Monoclinic Hf2TaNi2Si3 from first principles

The starting structure is that of Hf3Ni2Si3 (Cmcm), with 1/3 of the Hf replaced by Ta in one ordered arrangement.

We optimised the atoms and lattice with plane-wave PBEsol in VASP, keeping the symmetry. For comparison we relaxed it with the machine-learned potential SevenNet-0.

Computing times, on virtual CPUs of a shared server
Method | k-points | One run
PBEsol (VASP) | 9×9×3 | 5.6 min on 12 CPUs
TPSS (VASP) | 9×9×3 | 19 min on 16 CPUs
SevenNet-0 | n/a | under 1 s on 1 CPU
One run is the wall time to compute the 16-atom cell from scratch, at fixed geometry with those k-points, plus any analysis of its bands, orbitals and charges, which differs between methods.

The density of states is a broadened average over interpolated bands, and can be 20% or more from the value at the Fermi level itself. The properties listed below are for a state with no moment on Ni. The k-mesh alone can make changes of about 3% in the density of states, so its trend here is hardly resolved.

The crystal is monoclinic (Cm). Its primitive cell in extended XYZ format, in Å:
16
Lattice="-3.7642 -3.5162 0.0004 -5.151 -0.0009 0.0004 0.0739 0.0291 -12.7204" pbc="T T T"
Si -1.436 -0.567 -3.165
Si -7.475 -2.949 -9.581
Si -0.92 -0.363 -12.231
Si -7.864 -3.102 -0.504
Si -7.856 -3.099 -5.822
Si -1 -0.394 -6.852
Ni -6.364 -2.511 -7.565
Ni -2.5 -0.986 -5.152
Ni -2.491 -0.983 -1.172
Ni -6.319 -2.493 -11.544
Hf -1.128 -0.445 -9.576
Hf -5.054 -1.994 -1.5
Hf -5.079 -2.004 -4.839
Hf -3.771 -1.488 -7.856
Ta -7.723 -3.047 -3.165
Ta -3.751 -1.48 -11.234

Method | Formation energy (eV/atom) | Volume per atom (Å³) | Bulk modulus (GPa) | Density of states within 0.4 eV of E_F (states/eV per atom)
PBEsol | −0.875 | 14.40 | n/a | 0.44
SevenNet-0 | −0.826 | 14.80 | 189 | n/a

It has no band gap in PBEsol, and the states at the Fermi level are mainly Ni d, Hf d and Ta d.

At 0 K, SevenNet-0 finds no imaginary vibration in a supercell of 64 atoms.